Relaxed structures: CdSbS2Cl

The amount of Se in CdSbS2Cl was varied, by putting it in place of one Cl atom in cells of 40 and 20 atoms. In each cell the atoms and the lattice relaxed.

CdSbS2Cl (Pnma), relaxed in PBE (VASP):
{"group": "Pnma", "cell": {"a": 9.682, "b": 3.958, "c": 12.816}, "sites": [["Cd", "4c", 0.0049, 0.25, 0.7328], ["Cl", "4c", 0.0683, 0.25, 0.3899], ["S", "4c", 0.0549, 0.75, 0.8916], ["S", "4c", 0.2363, 0.75, 0.1662], ["Sb", "4c", 0.1829, 0.25, 0.0335]]}

Se substituting for Cl in CdSbS2Cl (Pnma), 12.5% Se, relaxed in PBE (VASP):
40
Lattice="0 -7.8923 0 9.6569 0 0.0282 0.038 3.9462 12.9089" pbc="T T T"
Sb 1.761 -6.906 0.381
Sb 1.762 -2.96 0.425
S 9.104 -6.906 1.326
Cl 5.495 -6.906 1.428
Cl 5.417 -2.96 1.534
S 9.138 -2.96 1.46
S 2.28 -4.961 2.108
S 2.28 -0.958 2.108
Cd 4.74 -5.004 3.08
Cd 4.74 -0.915 3.08
Cd 0.014 -4.912 3.461
Cd 0.014 -1.007 3.461
S 7.106 -4.886 4.281
S 7.106 -1.033 4.281
Cl 0.756 -2.96 5.05
S 4.263 -2.96 5.104
S 4.362 0.987 5.118
Se 0.295 0.987 5.225
Sb 7.218 0.987 5.832
Sb 6.522 -2.96 6.16
Sb 3.133 -4.978 6.843
Sb 3.133 -0.941 6.843
S 5.395 -4.886 7.879
S 5.395 -1.033 7.879
Cl 8.949 -4.922 7.963
Cl 8.949 -0.997 7.963
S 2.506 -2.96 8.527
S 2.603 0.987 8.593
Cd 0.095 -2.96 9.496
Cd 0.082 0.987 9.48
Cd 4.87 -2.96 9.819
Cd 4.928 0.987 9.913
S 7.411 -2.96 10.811
S 7.399 0.987 10.793
S 0.569 -0.953 11.511
Cl 4.197 -1.004 11.466
S 0.569 2.926 11.511
Cl 4.197 2.977 11.466
Sb 7.917 -1.004 12.51
Sb 7.917 2.978 12.51

Se substituting for Cl in CdSbS2Cl (Pnma), 25% Se, spin-polarized, relaxed in PBE (VASP):
20
Lattice="0 -3.9465 0 -9.7302 0 -0.0459 -0.0643 0 -12.819" pbc="T T T"
Sb -8.031 -2.96 -12.449
Cl -4.261 -2.96 -11.454
S -0.597 -2.96 -11.432
S -7.494 -0.987 -10.755
Cd -5.002 -0.987 -9.893
Cd -0.11 -0.987 -9.316
S -2.683 -0.987 -8.6
S -5.503 -2.96 -7.825
Se -8.976 -2.96 -7.719
Sb -3.175 -2.96 -6.892
Sb -6.699 -0.987 -5.996
S -4.35 -0.987 -5.047
Cl -0.667 -0.987 -5.034
S -7.18 -2.96 -4.272
Cd -9.686 -2.96 -3.475
Cd -4.795 -2.96 -3.031
S -2.28 -2.96 -2.144
S -9.193 -0.987 -1.439
Cl -5.498 -0.987 -1.45
Sb -1.766 -0.987 -0.426
